Relaxed structures: WMo2ReS8

In a sheet of WMo2ReS8, every S atom was replaced by Se or Te. Each began in the structure of WMo2ReS8, and the atoms and the in-plane lattice relaxed within its symmetry.

A sheet of WMo2ReSe8, relaxed in PBE (GPAW):
12
Lattice="11.6121 0 0 0 3.3024 0 0 0 16.3423" pbc="T T F"
Se 3.908 0 6.479
Se 9.643 0 6.467
Se 6.781 1.651 6.502
Se 0.969 1.651 6.592
Mo 5.81 0 8.171
Re 11.467 0 8.171
Mo 3.028 1.651 8.171
W 8.701 1.651 8.171
Se 0.969 1.651 9.751
Se 6.781 1.651 9.841
Se 3.908 0 9.864
Se 9.643 0 9.875

A sheet of WMo2ReTe8, spin-polarized, relaxed in PBE (GPAW):
12
Lattice="12.4398 0 0 0 3.5171 0 0 0 16.6435" pbc="T T F"
Te 4.194 0 6.462
Te 10.32 0 6.469
Te 7.256 1.759 6.524
Te 1.055 1.759 6.662
Mo 6.205 0 8.322
Re 12.235 0 8.322
Mo 3.298 1.759 8.322
W 9.327 1.759 8.322
Te 1.055 1.759 9.981
Te 7.256 1.759 10.12
Te 4.194 0 10.182
Te 10.32 0 10.175

A sheet of WMo2ReSe8, held on the lattice of WMo2ReS8, relaxed in PBE (GPAW):
12
Lattice="11.1533 0 0 0 3.1797 0 0 0 16.2029" pbc="T T F"
Se 9.293 0 6.33
Se 3.721 0 6.358
Se 0.922 1.59 6.426
Se 6.522 1.59 6.395
Mo 5.558 0 8.103
Re 11.049 0 8.103
Mo 2.847 1.59 8.103
W 8.407 1.59 8.103
Se 3.721 0 9.848
Se 0.922 1.59 9.78
Se 6.522 1.59 9.812
Se 9.293 0 9.877
